Relaxed structures: Ge3Si3P4As2

Biaxial strain was applied to a sheet of Ge3Si3P4As2 in its plane. Positive strain is tensile. Only the atoms relaxed in the strained cells.

A sheet of Ge3Si3P4As2, +1% biaxial strain in its plane, relaxed in PBEsol (GPAW):
12
Lattice="-10.735 0.0095 0 0.6143 -3.5888 0 0 0 17.9497" pbc="T T F"
P -2.03 -2.194 6.513
As -5.7 -0.976 7.088
P -9.353 -3.448 7.265
Ge -3.328 -0.57 7.622
Si -0.201 -1.881 7.812
Si -5.741 -2.83 8.6
Ge -8.035 -3.222 9.245
Si -3.506 -0.6 10.013
Ge -0.302 -1.899 10.209
P -4.497 -2.617 10.515
P -8.772 -1.501 10.69
As -1.638 -0.28 11.453

A sheet of Ge3Si3P4As2, +2% biaxial strain in its plane, relaxed in PBEsol (GPAW):
12
Lattice="-10.8413 0.0096 0 0.6203 -3.6243 0 0 0 17.9497" pbc="T T F"
P -2.058 -2.217 6.532
As -5.745 -0.983 7.108
P -9.467 -3.486 7.265
Ge -3.363 -0.576 7.628
Si -0.207 -1.901 7.809
Si -5.796 -2.857 8.611
Ge -8.119 -3.255 9.235
Si -3.539 -0.606 10.015
Ge -0.3 -1.917 10.203
P -4.521 -2.639 10.514
P -8.869 -1.518 10.672
As -1.645 -0.282 11.433

A sheet of Ge3Si3P4As2, +4% biaxial strain in its plane, relaxed in PBEsol (GPAW):
12
Lattice="-11.0538 0.0098 0 0.6325 -3.6954 0 0 0 17.9497" pbc="T T F"
P -2.114 -2.264 6.572
As -5.836 -0.999 7.146
P -9.697 -3.562 7.265
Ge -3.436 -0.588 7.641
Si -0.22 -1.94 7.805
Si -5.902 -2.912 8.631
Ge -8.289 -3.321 9.215
Si -3.603 -0.617 10.02
Ge -0.295 -1.952 10.191
P -4.569 -2.684 10.511
P -9.061 -1.551 10.636
As -1.659 -0.284 11.393
